Relaxed structures: Mg6SnP

In Mg6SnP, every P atom was replaced by As or Sb. Each began in the structure of Mg6SnP, and the atoms and the lattice relaxed within its symmetry.

Mg6SnSb (Amm2), relaxed in PBEsol (VASP):
{"group": "Amm2", "cell": {"a": 5.27, "b": 6.128, "c": 11.38}, "sites": [["Mg", "2a", 0, 0, 0.333], ["Mg", "2b", 0.5, 0, 0.169], ["Mg", "4d", 0, 0.2482, 0.5958], ["Mg", "4e", 0.5, 0.2473, 0.9053], ["Sb", "2b", 0.5, 0, 0.6345], ["Sn", "2a", 0, 0, 0.8612]]}
